Relaxed structures: La2Sb

One point defect at a time was put into La2Sb: Sb vacancy; La vacancy (5-fold site). The perfect cell has 24 atoms. Its lattice was held, and the atoms relaxed.

La2Sb (P4/nmm), relaxed in LDA (CP2K):
{"group": "P4/nmm", "origin": 2, "cell": {"a": 4.585, "c": 8.993}, "sites": [["La", "2a", 0.25, 0.75, 0], ["La", "2c", 0.25, 0.25, 0.3601], ["Sb", "2c", 0.25, 0.25, 0.7219]]}

A neutral Sb vacancy in La2Sb (P4/nmm), 24-atom cell, relaxed in r2SCAN (our DFT code):
{"group": "I4mm", "cell": {"a": 9.369, "c": 18.315}, "sites": [["La", "2a", 0, 0, 0.179], ["La", "2a", 0, 0, 0.68], ["La", "4b", 0, 0.5, 0.1796], ["La", "8c", 0.2442, 0.2442, 0.8203], ["La", "8d", 0, 0.2456, 0.5], ["La", "8d", 0, 0.2555, 0.0002], ["Sb", "2a", 0, 0, 0.8629], ["Sb", "4b", 0, 0.5, 0.3604], ["Sb", "8c", 0.25, 0.25, 0.1387]]}

A neutral Sb vacancy in La2Sb (P4/nmm), 24-atom cell, relaxed in PBEsol (Quantum ESPRESSO):
{"group": "I4mm", "cell": {"a": 9.195, "c": 18.043}, "sites": [["La", "2a", 0, 0, 0.1808], ["La", "2a", 0, 0, 0.6807], ["La", "4b", 0, 0.5, 0.1799], ["La", "8c", 0.2455, 0.2455, 0.8198], ["La", "8d", 0, 0.2456, 0.4999], ["La", "8d", 0, 0.2556, 0.0001], ["Sb", "2a", 0, 0, 0.8634], ["Sb", "4b", 0, 0.5, 0.3611], ["Sb", "8c", 0.2498, 0.2498, 0.1382]]}

A neutral Sb vacancy in La2Sb (P4/nmm), 24-atom cell, relaxed in LDA (CP2K):
{"group": "I4mm", "cell": {"a": 9.17, "c": 17.986}, "sites": [["La", "2a", 0, 0, 0.182], ["La", "2a", 0, 0, 0.6807], ["La", "4b", 0, 0.5, 0.18], ["La", "8c", 0.246, 0.246, 0.8196], ["La", "8d", 0, 0.2474, 0.4996], ["La", "8d", 0, 0.2534, 0.0003], ["Sb", "2a", 0, 0, 0.8622], ["Sb", "4b", 0, 0.5, 0.3607], ["Sb", "8c", 0.25, 0.25, 0.1386]]}

A neutral La vacancy (5-fold site) in La2Sb (P4/nmm), 24-atom cell, relaxed in r2SCAN (our DFT code):
{"group": "I4mm", "cell": {"a": 9.369, "c": 18.315}, "sites": [["La", "2a", 0, 0, 0.681], ["La", "4b", 0, 0.5, 0.1757], ["La", "8c", 0.2495, 0.2495, 0.3198], ["La", "8d", 0, 0.2439, 0.0046], ["La", "8d", 0, 0.2529, 0.4983], ["Sb", "2a", 0, 0, 0.3635], ["Sb", "2a", 0, 0, 0.8621], ["Sb", "4b", 0, 0.5, 0.3598], ["Sb", "8c", 0.2434, 0.2434, 0.638]]}

A neutral La vacancy (5-fold site) in La2Sb (P4/nmm), 24-atom cell, relaxed in PBEsol (Quantum ESPRESSO):
{"group": "I4mm", "cell": {"a": 9.195, "c": 18.043}, "sites": [["La", "2a", 0, 0, 0.6824], ["La", "4b", 0, 0.5, 0.1768], ["La", "8c", 0.2493, 0.2493, 0.319], ["La", "8d", 0, 0.2455, 0.0042], ["La", "8d", 0, 0.2525, 0.4983], ["Sb", "2a", 0, 0, 0.3634], ["Sb", "2a", 0, 0, 0.8632], ["Sb", "4b", 0, 0.5, 0.3611], ["Sb", "8c", 0.2438, 0.2438, 0.6373]]}

A neutral La vacancy (5-fold site) in La2Sb (P4/nmm), 24-atom cell, relaxed in LDA (CP2K):
{"group": "I4mm", "cell": {"a": 9.17, "c": 17.986}, "sites": [["La", "2a", 0, 0, 0.6825], ["La", "4b", 0, 0.5, 0.1775], ["La", "8c", 0.249, 0.249, 0.3186], ["La", "8d", 0, 0.2464, 0.0043], ["La", "8d", 0, 0.2519, 0.4984], ["Sb", "2a", 0, 0, 0.3627], ["Sb", "2a", 0, 0, 0.8629], ["Sb", "4b", 0, 0.5, 0.3609], ["Sb", "8c", 0.2438, 0.2438, 0.6376]]}
